Relaxed structures: Zr2TiPdTe8

One point defect at a time was put into a sheet of Zr2TiPdTe8: Te vacancy (site 6 of 8); Ti-on-Zr antisite (site 1 of 2); Ti-on-Zr antisite (site 2 of 2). The perfect cell has 36 atoms. Its lattice was held, and the atoms relaxed.

A sheet of Zr2TiPdTe8, relaxed in r2SCAN:
36
Lattice="11.8984 0 0 0 13.364 0 0 0 16.73" pbc="T T F"
Te 1.983 1.201 6.532
Te 5.949 1.201 6.532
Te 9.915 1.201 6.532
Te 1.983 7.696 6.536
Te 5.949 7.696 6.536
Te 9.915 7.696 6.536
Te 0 11.101 6.57
Te 3.966 11.101 6.57
Te 7.932 11.101 6.57
Te 0 4.52 6.792
Te 3.966 4.52 6.792
Te 7.932 4.52 6.792
Pd 0 6.822 8.221
Pd 3.966 6.822 8.221
Pd 7.932 6.822 8.221
Ti 1.983 3.223 8.314
Ti 5.949 3.223 8.314
Ti 9.915 3.223 8.314
Zr 1.983 9.827 8.356
Zr 5.949 9.827 8.356
Zr 9.915 9.827 8.356
Zr 0 13.318 8.35
Zr 3.966 13.318 8.35
Zr 7.932 13.318 8.35
Te 1.983 5.668 9.644
Te 5.949 5.668 9.644
Te 9.915 5.668 9.644
Te 0 2.387 10.07
Te 3.966 2.387 10.07
Te 7.932 2.387 10.07
Te 1.983 12.275 10.13
Te 5.949 12.275 10.13
Te 9.915 12.275 10.13
Te 0 8.829 10.16
Te 3.966 8.829 10.16
Te 7.932 8.829 10.16

A sheet of Zr2TiPdTe8, relaxed in PBEsol:
36
Lattice="11.5553 0 0 0 12.8319 0 0 0 16.73" pbc="T T F"
Te 1.926 1.13 6.487
Te 5.778 1.13 6.487
Te 9.629 1.13 6.487
Te 1.926 7.404 6.464
Te 5.778 7.404 6.464
Te 9.629 7.404 6.464
Te 0 10.651 6.51
Te 3.852 10.651 6.51
Te 7.704 10.651 6.51
Te 0 4.345 6.789
Te 3.852 4.345 6.789
Te 7.704 4.345 6.789
Pd 0 6.652 8.216
Pd 3.852 6.652 8.216
Pd 7.704 6.652 8.216
Ti 1.926 3.041 8.32
Ti 5.778 3.041 8.32
Ti 9.629 3.041 8.32
Zr 1.926 9.418 8.354
Zr 5.778 9.418 8.354
Zr 9.629 9.418 8.354
Zr 0 12.75 8.352
Zr 3.852 12.75 8.352
Zr 7.704 12.75 8.352
Te 1.926 5.451 9.65
Te 5.778 5.451 9.65
Te 9.629 5.451 9.65
Te 0 2.295 10.12
Te 3.852 2.295 10.12
Te 7.704 2.295 10.12
Te 0 8.5 10.22
Te 3.852 8.5 10.22
Te 7.704 8.5 10.22
Te 1.926 11.77 10.191
Te 5.778 11.77 10.191
Te 9.629 11.77 10.191

A sheet of Zr2TiPdTe8, relaxed in r2SCAN+D3(BJ):
36
Lattice="11.8035 0 0 0 13.2426 0 0 0 16.73" pbc="T T F"
Te 1.967 1.186 6.525
Te 5.902 1.186 6.525
Te 9.836 1.186 6.525
Te 1.967 7.624 6.519
Te 5.902 7.624 6.519
Te 9.836 7.624 6.519
Te 0 10.996 6.557
Te 3.934 10.996 6.557
Te 7.869 10.996 6.557
Te 0 4.481 6.773
Te 3.934 4.481 6.773
Te 7.869 4.481 6.773
Pd 0 6.77 8.224
Pd 3.934 6.77 8.224
Pd 7.869 6.77 8.224
Ti 1.967 3.204 8.312
Ti 5.902 3.204 8.312
Ti 9.836 3.204 8.312
Zr 1.967 9.734 8.352
Zr 5.902 9.734 8.352
Zr 9.836 9.734 8.352
Zr 0 13.2 8.351
Zr 3.934 13.2 8.351
Zr 7.869 13.2 8.351
Te 1.967 5.616 9.667
Te 5.902 5.616 9.667
Te 9.836 5.616 9.667
Te 0 2.367 10.078
Te 3.934 2.367 10.078
Te 7.869 2.367 10.078
Te 1.967 12.154 10.144
Te 5.902 12.154 10.144
Te 9.836 12.154 10.144
Te 0 8.744 10.171
Te 3.934 8.744 10.171
Te 7.869 8.744 10.171

A neutral Te vacancy (site 6 of 8) in a sheet of Zr2TiPdTe8, 36-atom cell, relaxed in r2SCAN:
35
Lattice="11.8984 0 0 0 13.364 0 0 0 16.73" pbc="T T F"
Te 1.983 7.447 6.388
Te 1.983 1.203 6.549
Te 6.091 1.308 6.502
Te 9.774 1.308 6.502
Te 5.933 7.637 6.526
Te 9.932 7.637 6.526
Te 7.932 11.144 6.555
Te 0.083 11.16 6.61
Te 3.883 11.16 6.61
Te 7.932 4.488 6.783
Te 3.983 4.473 6.887
Te 11.882 4.473 6.887
Zr 4.221 0.193 8.141
Zr 11.643 0.193 8.141
Zr 1.983 9.551 8.074
Pd 0.032 6.809 8.238
Pd 3.934 6.809 8.238
Pd 7.932 6.74 8.276
Zr 5.922 9.81 8.256
Zr 9.942 9.81 8.256
Ti 1.983 3.177 8.409
Zr 7.932 13.292 8.441
Ti 6.037 3.388 8.468
Ti 9.828 3.388 8.468
Te 1.983 5.643 9.706
Te 5.843 5.691 9.806
Te 10.021 5.691 9.806
Te 0.029 2.225 10.112
Te 3.937 2.225 10.112
Te 7.932 8.8 10.064
Te 0.063 8.91 10.069
Te 3.903 8.91 10.069
Te 5.858 12.269 10.09
Te 10.007 12.269 10.09
Te 7.932 2.381 10.184

A neutral Te vacancy (site 6 of 8) in a sheet of Zr2TiPdTe8, 36-atom cell, relaxed in PBEsol:
35
Lattice="11.5553 0 0 0 12.8319 0 0 0 16.73" pbc="T T F"
Te 1.926 7.167 6.357
Te 1.926 1.134 6.521
Te 5.896 1.219 6.468
Te 9.511 1.219 6.468
Te 5.762 7.329 6.47
Te 9.645 7.329 6.47
Te 0.043 10.706 6.523
Te 3.809 10.706 6.523
Te 7.704 10.698 6.512
Te 7.704 4.295 6.709
Te 3.868 4.289 6.893
Te 11.539 4.289 6.893
Zr 1.926 9.229 8.071
Zr 4.095 0.13 8.199
Zr 11.312 0.13 8.199
Pd 7.704 6.544 8.236
Pd 0.029 6.632 8.234
Pd 3.823 6.632 8.234
Zr 5.754 9.412 8.279
Zr 9.653 9.412 8.279
Ti 1.926 2.968 8.429
Ti 5.893 3.167 8.433
Ti 9.514 3.167 8.433
Zr 7.704 12.743 8.442
Te 1.926 5.432 9.697
Te 5.685 5.481 9.773
Te 9.722 5.481 9.773
Te 7.704 8.456 10.138
Te 0.082 8.614 10.123
Te 3.77 8.614 10.123
Te 0.003 2.16 10.169
Te 3.849 2.16 10.169
Te 7.704 2.316 10.241
Te 5.702 11.762 10.179
Te 9.706 11.762 10.179

A neutral Te vacancy (site 6 of 8) in a sheet of Zr2TiPdTe8, 36-atom cell, relaxed in r2SCAN+D3(BJ):
35
Lattice="11.8035 0 0 0 13.2426 0 0 0 16.73" pbc="T T F"
Te 1.967 7.384 6.382
Te 1.967 1.195 6.531
Te 6.037 1.29 6.498
Te 9.701 1.29 6.498
Te 5.892 7.562 6.513
Te 9.846 7.562 6.513
Te 7.869 11.038 6.547
Te 0.071 11.05 6.583
Te 3.863 11.05 6.583
Te 7.869 4.44 6.758
Te 3.953 4.439 6.875
Te 11.785 4.439 6.875
Zr 4.178 0.178 8.147
Zr 11.56 0.178 8.147
Zr 1.967 9.479 8.073
Pd 0.028 6.763 8.244
Pd 3.907 6.763 8.244
Pd 7.869 6.675 8.276
Zr 5.876 9.714 8.263
Zr 9.862 9.714 8.263
Ti 1.967 3.144 8.404
Zr 7.869 13.167 8.441
Ti 5.992 3.356 8.461
Ti 9.746 3.356 8.461
Te 1.967 5.595 9.716
Te 5.796 5.643 9.825
Te 9.942 5.643 9.825
Te 0.027 2.211 10.117
Te 3.908 2.211 10.117
Te 7.869 8.712 10.085
Te 0.068 8.844 10.085
Te 3.866 8.844 10.085
Te 5.806 12.151 10.106
Te 9.932 12.151 10.106
Te 7.869 2.367 10.192

A neutral Ti-on-Zr antisite (site 1 of 2) in a sheet of Zr2TiPdTe8, 36-atom cell, relaxed in r2SCAN:
36
Lattice="11.8984 0 0 0 13.364 0 0 0 16.73" pbc="T T F"
Te 5.949 1.2 6.519
Te 1.971 7.707 6.542
Te 5.949 7.691 6.544
Te 9.927 7.707 6.542
Te 1.914 1.159 6.573
Te 9.984 1.159 6.573
Te 3.961 11.102 6.564
Te 7.938 11.102 6.564
Te 0 11.197 6.63
Te 0 4.511 6.8
Te 3.955 4.512 6.798
Te 7.944 4.512 6.798
Pd 0 6.816 8.226
Pd 3.959 6.817 8.222
Pd 7.939 6.817 8.222
Ti 1.963 3.199 8.324
Ti 5.949 3.221 8.303
Ti 9.936 3.199 8.324
Zr 3.953 13.325 8.34
Zr 7.946 13.325 8.34
Zr 5.949 9.837 8.354
Zr 1.975 9.85 8.358
Zr 9.924 9.85 8.358
Ti 0 13.318 8.355
Te 1.977 5.658 9.648
Te 5.949 5.664 9.636
Te 9.921 5.658 9.648
Te 0 2.298 10.049
Te 3.965 2.38 10.067
Te 7.933 2.38 10.067
Te 1.91 12.319 10.071
Te 5.949 12.284 10.12
Te 9.989 12.319 10.071
Te 0 8.836 10.162
Te 3.963 8.836 10.155
Te 7.936 8.836 10.155

A neutral Ti-on-Zr antisite (site 1 of 2) in a sheet of Zr2TiPdTe8, 36-atom cell, relaxed in PBEsol:
36
Lattice="11.5553 0 0 0 12.8319 0 0 0 16.73" pbc="T T F"
Te 1.858 1.094 6.53
Te 5.778 1.13 6.479
Te 9.697 1.094 6.53
Te 1.912 7.414 6.467
Te 5.778 7.393 6.463
Te 9.643 7.414 6.467
Te 3.844 10.652 6.5
Te 7.711 10.652 6.5
Te 0 10.751 6.576
Te 0 4.335 6.805
Te 3.844 4.331 6.799
Te 7.711 4.331 6.799
Pd 3.846 6.648 8.213
Pd 7.709 6.648 8.213
Pd 0 6.652 8.225
Ti 1.911 3.021 8.337
Ti 5.778 3.033 8.322
Ti 9.645 3.021 8.337
Zr 5.778 9.418 8.343
Zr 3.841 12.751 8.341
Zr 7.715 12.751 8.341
Zr 1.917 9.438 8.353
Zr 9.639 9.438 8.353
Ti 0 12.763 8.355
Te 5.778 5.448 9.64
Te 1.923 5.445 9.653
Te 9.632 5.445 9.653
Te 0 2.206 10.105
Te 3.85 2.284 10.125
Te 7.705 2.284 10.125
Te 1.852 11.815 10.129
Te 9.704 11.815 10.129
Te 0 8.516 10.223
Te 3.85 8.509 10.209
Te 7.705 8.509 10.209
Te 5.778 11.775 10.178

A neutral Ti-on-Zr antisite (site 1 of 2) in a sheet of Zr2TiPdTe8, 36-atom cell, relaxed in r2SCAN+D3(BJ):
36
Lattice="11.8035 0 0 0 13.2426 0 0 0 16.73" pbc="T T F"
Te 5.902 1.186 6.514
Te 1.955 7.634 6.525
Te 5.902 7.618 6.526
Te 9.849 7.634 6.525
Te 1.899 1.146 6.566
Te 9.904 1.146 6.566
Te 3.929 10.997 6.551
Te 7.875 10.997 6.551
Te 0 11.093 6.618
Te 0 4.472 6.781
Te 3.925 4.471 6.78
Te 7.879 4.471 6.78
Pd 0 6.766 8.23
Pd 3.927 6.765 8.224
Pd 7.876 6.765 8.224
Ti 1.949 3.181 8.323
Ti 5.902 3.198 8.306
Ti 9.854 3.181 8.323
Zr 3.92 13.203 8.341
Zr 7.883 13.203 8.341
Zr 5.902 9.742 8.35
Zr 1.958 9.757 8.354
Zr 9.845 9.757 8.354
Ti 0 13.206 8.354
Te 1.962 5.606 9.671
Te 5.902 5.612 9.658
Te 9.842 5.606 9.671
Te 0 2.279 10.055
Te 3.932 2.359 10.077
Te 7.872 2.359 10.077
Te 1.894 12.199 10.085
Te 5.902 12.163 10.134
Te 9.91 12.199 10.085
Te 0 8.754 10.174
Te 3.931 8.751 10.165
Te 7.873 8.751 10.165

A neutral Ti-on-Zr antisite (site 2 of 2) in a sheet of Zr2TiPdTe8, 36-atom cell, relaxed in r2SCAN:
36
Lattice="11.8984 0 0 0 13.364 0 0 0 16.73" pbc="T T F"
Te 1.983 1.208 6.544
Te 5.941 1.171 6.535
Te 9.923 1.171 6.535
Te 5.944 7.643 6.547
Te 9.921 7.643 6.547
Te 7.932 11.078 6.536
Te 0.061 11.09 6.586
Te 3.905 11.09 6.586
Te 7.932 4.482 6.731
Te 3.974 4.512 6.765
Te 11.891 4.512 6.765
Te 1.983 7.829 6.801
Pd 7.932 6.748 8.232
Zr 3.983 0.007 8.349
Zr 11.882 0.007 8.349
Ti 1.983 3.274 8.309
Ti 5.968 3.268 8.312
Ti 9.896 3.268 8.312
Pd 3.995 6.769 8.264
Pd 11.87 6.769 8.264
Zr 5.923 9.829 8.316
Zr 9.941 9.829 8.316
Zr 7.932 13.303 8.327
Ti 1.983 10.104 8.354
Te 5.96 5.627 9.726
Te 9.904 5.627 9.726
Te 1.983 5.681 9.701
Te 7.932 2.347 10.045
Te 0.101 8.872 10.032
Te 3.865 8.872 10.032
Te 0.004 2.371 10.06
Te 3.962 2.371 10.06
Te 7.932 8.778 10.097
Te 1.983 12.243 10.129
Te 5.952 12.238 10.117
Te 9.912 12.238 10.117

A neutral Ti-on-Zr antisite (site 2 of 2) in a sheet of Zr2TiPdTe8, 36-atom cell, relaxed in PBEsol:
36
Lattice="11.5553 0 0 0 12.8319 0 0 0 16.73" pbc="T T F"
Te 1.926 1.128 6.498
Te 5.766 1.115 6.489
Te 9.641 1.115 6.489
Te 5.775 7.389 6.457
Te 9.632 7.389 6.457
Te 0.055 10.617 6.546
Te 3.797 10.617 6.546
Te 7.704 10.639 6.502
Te 1.926 7.536 6.576
Te 7.704 4.334 6.769
Te 0.011 4.354 6.792
Te 3.841 4.354 6.792
Pd 7.704 6.631 8.213
Pd 3.86 6.653 8.225
Pd 11.547 6.653 8.225
Ti 1.926 3.038 8.336
Ti 5.775 3.048 8.309
Ti 9.632 3.048 8.309
Zr 5.765 9.404 8.342
Zr 9.642 9.404 8.342
Zr 7.704 12.74 8.344
Ti 1.926 9.496 8.362
Zr 0.003 12.742 8.357
Zr 3.849 12.742 8.357
Te 5.773 5.448 9.662
Te 9.634 5.448 9.662
Te 1.926 5.46 9.656
Te 3.856 2.28 10.12
Te 7.704 2.295 10.106
Te 11.551 2.28 10.12
Te 7.704 8.484 10.204
Te 0.088 8.557 10.154
Te 3.764 8.557 10.154
Te 1.926 11.721 10.175
Te 5.782 11.754 10.187
Te 9.625 11.754 10.187

A neutral Ti-on-Zr antisite (site 2 of 2) in a sheet of Zr2TiPdTe8, 36-atom cell, relaxed in r2SCAN+D3(BJ):
36
Lattice="11.8035 0 0 0 13.2426 0 0 0 16.73" pbc="T T F"
Te 1.967 1.195 6.535
Te 5.894 1.157 6.526
Te 9.844 1.157 6.526
Te 5.895 7.574 6.523
Te 9.843 7.574 6.523
Te 7.869 10.969 6.53
Te 0.059 10.983 6.581
Te 3.875 10.983 6.581
Te 7.869 4.45 6.718
Te 3.94 4.477 6.75
Te 11.798 4.477 6.75
Te 1.967 7.756 6.773
Pd 7.869 6.705 8.234
Ti 1.967 3.245 8.307
Ti 5.92 3.24 8.304
Ti 9.818 3.24 8.304
Pd 3.965 6.722 8.262
Pd 11.773 6.722 8.262
Zr 5.877 9.721 8.319
Zr 9.861 9.721 8.319
Zr 7.869 13.177 8.329
Zr 3.95 0.001 8.351
Zr 11.788 0.001 8.351
Ti 1.967 9.992 8.357
Te 1.967 5.634 9.715
Te 5.912 5.581 9.738
Te 9.826 5.581 9.738
Te 7.869 2.336 10.05
Te 0.002 2.36 10.066
Te 3.932 2.36 10.066
Te 7.869 8.7 10.123
Te 0.1 8.791 10.057
Te 3.835 8.791 10.057
Te 1.967 12.13 10.139
Te 5.905 12.121 10.13
Te 9.833 12.121 10.13
